Orthorhombic NbWSi4 from first principles

This crystal was derived from TiWSi4 (F222; itself made from TiSi2 by substitution) by replacing Ti by Nb.

Method
The DFT code relaxed the cell in PBEsol, with the DFT code's soft PAW datasets, plane waves to 420 eV, Gaussian smearing of 0.1 eV. A copy was also relaxed with the machine-learned potential PET-MAD-S 1.6.

Computing times, on virtual CPUs of a shared Intel Xeon (Granite Rapids) server
Method | k-points | One run
PBEsol | 10×10×10 | 98 s on 1 CPU
PET-MAD-S 1.6 | n/a | under 1 s on 1 CPU
One run is the wall time to compute the 6-atom cell from scratch, at fixed geometry with those k-points, plus any analysis of its bands, orbitals and charges, which differs between methods.

The density of states is a broadened average over interpolated bands, and can be 20% or more from the value at the Fermi level itself.

Properties
Property | PBEsol | PET-MAD-S 1.6
Formation energy (eV/atom) | −0.469 | −0.365
Volume per atom (Å³) | 13.90 | 13.84
Bulk modulus (GPa) | n/a | 188
Density of states at E_F (states/eV per atom) | 0.49 | n/a

It has no band gap in PBEsol, and the states at the Fermi level are mainly Nb d and W d.

Stability
At 0 K, PET-MAD-S 1.6 finds no imaginary vibration in a supercell of 48 atoms.

Structure
The crystal is orthorhombic (F222). Its primitive cell in extended XYZ format, in Å:
6
Lattice="0 4.146 4.3111 2.3325 0 4.3111 2.3325 4.146 0" pbc="T T T"
Si 2.332 6.996 4.311
Si 2.332 1.296 4.311
Si 1.166 0.781 2.156
Si 1.166 3.365 2.156
Nb 3.499 6.219 6.467
W 2.332 4.146 4.311